Relaxed structures: AuC6

Hydrostatic pressure was applied to AuC6. The atoms and the lattice relaxed at each pressure.

AuC6 (P6/mmm), at 3 GPa, relaxed in PBEsol (VASP):
{"group": "P6/mmm", "cell": {"a": 4.255, "c": 4.994}, "sites": [["Au", "1a", 0, 0, 0], ["C", "6k", 0, 0.3342, 0.5]]}

AuC6 (P6/mmm), at 6 GPa, relaxed in PBEsol (VASP):
{"group": "P6/mmm", "cell": {"a": 4.246, "c": 4.822}, "sites": [["Au", "1a", 0, 0, 0], ["C", "6k", 0, 0.3344, 0.5]]}

AuC6 (P6/mmm), at 9 GPa, relaxed in PBEsol (VASP):
{"group": "P6/mmm", "cell": {"a": 4.238, "c": 4.695}, "sites": [["Au", "1a", 0, 0, 0], ["C", "6k", 0, 0.3346, 0.5]]}

AuC6 (P6/mmm), at 12 GPa, relaxed in PBEsol (VASP):
{"group": "P6/mmm", "cell": {"a": 4.231, "c": 4.591}, "sites": [["Au", "1a", 0, 0, 0], ["C", "6k", 0, 0.3348, 0.5]]}
